Magnetic moments of Eu4PdZn12 (Im-3m)

The starting structure is that of Er4PdGa12 (Im-3m), with Er replaced by Eu, and Ga replaced by Zn.

VASP relaxed the atoms and the lattice in PBE+U, with PBE PAW potentials (Zn, Pd, Eu), a 520 eV cutoff, Gaussian smearing of 0.1 eV, U = 6 eV on Eu f and 4×4×4 k-points along the computed cell's own vectors. The spins are collinear and spin–orbit coupling is left out, so no moment has an orbital part. An atom's moment is the part within a sphere round it, so the atoms' moments needn't add up to the cell's. In a test, a search of spin orders like the one below ended with antiparallel spins for three in four known antiferromagnets, and with parallel ones for seven in eight ferromagnets.

Computing times, on virtual CPUs of a shared Intel Xeon server
Method | k-points | Work | Runs | Total CPU time
PBE+U (VASP) | 4×4×4 | 1 cell of 17 atoms, relaxed | 5 | 15 h
A total includes any relaxation, mostly from another method's geometry, and further runs for band edges, spin states, other properties or references, whose cells and meshes can differ.

A machine-learned potential finds that the relaxed structure, once disturbed, distorts and gains about 29 meV per atom or more. The PBE+U formation energy is against the pure elements, each relaxed by the same method, and has no fitted corrections. In a test on known compounds, such values lay typically 0.05 eV per atom from measured enthalpies, and over 0.18 in one case of ten. It doesn't show whether the crystal is stable against other compounds.

The crystal is cubic, Im-3m (No. 229), with a = 8.943 Å. These and the sites are of the conventional cell, and the computed one has 17 atoms.

Element | Site | Position | Spin moment in PBE+U (μB)
Zn | 12d | 0, 1/4, 1/2 | 0.03
Zn | 12e | 0, 0, 0.3104 | 0.01
Pd | 2a | 0, 0, 0 | −0.01
Eu | 8c | 1/4, 1/4, 1/4 | 6.75

Net spin moment of the 17-atom cell: PBE+U gives 29.53 μB
Formation energy: PBE+U gives −0.189 eV/atom
Volume: PBE+U gives 21.03 Å³ per atom

In PBE+U the state given has parallel spins, and no gap or one of under 0.1 eV. Its spins started with sizes of 7 μB on Eu. The crystal was first relaxed from a start with parallel spins, and two other patterns of signs were then tried at that geometry. The first state is the one given. The nearest other had antiparallel spins that don't cancel, with a net moment of 14.89 μB for this cell, and lay 10 meV per atom of Eu above it. An order that wasn't tried may lie lower. The relaxation kept the symmetry of the atoms and their starting spins. Any distortions of under 0.02 Å were then averaged out.